Relaxed structures: W2Mo2Se5Te3

One point defect at a time was put into W2Mo2Se5Te3: Te-on-Se antisite (site 1 of 5); W interstitial. The perfect cell has 24 atoms. Its lattice was held, and the atoms relaxed.

W2Mo2Se5Te3 (Cm), relaxed in rev-vdW-DF2 (VASP):
{"group": "Cm", "cell": {"a": 27.674, "b": 3.389, "c": 5.853, "beta": 101.45}, "sites": [["Mo", "2a", 0.1263, 0.5, 0.9602], ["Mo", "2a", 0.1264, 0, 0.4782], ["Se", "2a", 0.0648, 0, 0.7456], ["Se", "2a", 0.188, 0, 0.862], ["Se", "2a", 0.3105, 0.5, 0.1354], ["Se", "2a", 0.3121, 0, 0.6417], ["Se", "2a", 0.4336, 0.5, 0.2543], ["Te", "2a", 0.0581, 0.5, 0.2382], ["Te", "2a", 0.1945, 0.5, 0.3652], ["Te", "2a", 0.4418, 0, 0.7603], ["W", "2a", 0.3719, 0.5, 0.5244], ["W", "2a", 0.3725, 0, 0.0343]]}

A neutral Te-on-Se antisite (site 1 of 5) in W2Mo2Se5Te3 (Cm), 24-atom cell, relaxed in rev-vdW-DF2 (VASP):
24
Lattice="-1.2538 3.3894 5.7173 1.2538 3.3894 -5.7173 -12.6581 -1.6947 -5.589" pbc="T T T"
Se -10.101 1.703 -9.092
W -8.867 1.668 -6.869
Te -10.941 -0.001 -6.285
Te -10.893 3.389 -6.277
Te -4.089 1.686 -5.835
Te -7.299 3.389 -5.463
Mo -2.522 3.389 -4.424
W -9.521 0 -3.946
W -9.534 3.39 -3.912
Se -11.355 1.686 -3.376
Se -4.557 0 -2.915
Se -4.553 3.389 -2.911
Se -8.077 1.692 -2.674
Se -8.077 5.087 -2.673
Se -1.288 3.39 -2.209
Mo -3.109 1.693 -1.667
Mo -3.11 5.086 -1.667
W -10.121 1.721 -1.152
Te -5.342 1.704 -0.117
Se -8.751 3.389 0.204
Te -1.744 1.693 0.69
Te -1.742 5.086 0.689
Mo -3.767 3.39 1.301
Se -2.538 3.389 3.514

A neutral W interstitial in W2Mo2Se5Te3 (Cm), 24-atom cell, relaxed in rev-vdW-DF2 (VASP):
25
Lattice="-1.2538 3.3894 5.7173 1.2538 3.3894 -5.7173 -12.6581 -1.6947 -5.589" pbc="T T T"
Se -10.389 2.509 -8.608
Se -6.877 2.511 -7.884
W -8.984 2.509 -6.489
Te -11.086 0.903 -5.736
Te -11.084 4.117 -5.736
Se -7.707 0.814 -5.019
Mo -2.466 2.454 -5.004
Se -7.705 4.207 -5.02
W -9.707 0.689 -3.368
Se -4.474 2.496 -3.449
W -9.705 4.33 -3.368
Se -11.521 2.51 -2.903
Se -1.195 2.53 -2.79
Mo -3.009 0.81 -2.21
Se -8.305 2.509 -2.19
Mo -3.069 4.203 -2.155
Te -5.264 0.816 -0.679
Te -5.34 4.196 -0.673
W -10.323 2.511 -0.639
Te -1.662 4.202 0.154
Te -1.66 0.811 0.25
Mo -3.715 2.558 0.72
Se -5.728 2.517 2.269
Se -2.445 2.483 2.931
W -1.006 4.204 4.071
